Mg5S2Se2Te (R3m)

This crystal was modelled from Zn5S2Se2Te (R3m; itself made from ZnS by substitution) by replacing Zn by Mg.

Structure relaxed by PBEsol in the program VASP. Relaxed separately: the machine-learned potential PET-OMat-S+D3(BJ).

Computing times, on virtual CPUs of a shared server
Method | k-points | One run
PBEsol (VASP) | 8×8×8 | 5.6 min on 2 CPUs
PET-OMat-S+D3(BJ) | n/a | under 1 s on 1 CPU
One run is the wall time to compute the 10-atom cell from scratch, at fixed geometry with those k-points, plus any analysis of its bands, orbitals and charges, which differs between methods.

Spin-orbit coupling is left out of the properties listed below, though the crystal holds Te. The formation energy's elemental references include the S8 molecule.

The crystal is trigonal (R3m). Its primitive cell in POSCAR format:
Mg5S2Se2Te
1.0
2.0962 -3.6307 0
2.0962 3.6307 0
-2.0962 -1.2102 17.0266
S Mg Se Te
2 5 2 1
Direct
0.6875 0.375 0.0625
0.0819 0.1637 0.2456
0.7352 0.4703 0.2055
0.1299 0.2597 0.3896
0.5301 0.0601 0.5902
0.2638 0.5276 0.7913
0.0083 0.0166 0.0249
0.4797 0.9593 0.439
0.2133 0.4267 0.64
0.9538 0.9075 0.8613

Band gap (eV): PBEsol gives 1.22
Formation energy (eV/atom): PBEsol gives −1.188, PET-OMat-S+D3(BJ) gives −1.223
Volume per atom (Å³): PBEsol gives 25.92, PET-OMat-S+D3(BJ) gives 25.62
Bulk modulus (GPa): PET-OMat-S+D3(BJ) gives 49
Harmonic-mean electron mass (m_e): PBEsol gives 0.211
Harmonic-mean hole mass (m_e): PBEsol gives 0.46

In PBEsol the gap is direct; the valence edge is mainly Te p.

At 0 K, PET-OMat-S+D3(BJ) finds no imaginary vibration in a supercell of 40 atoms.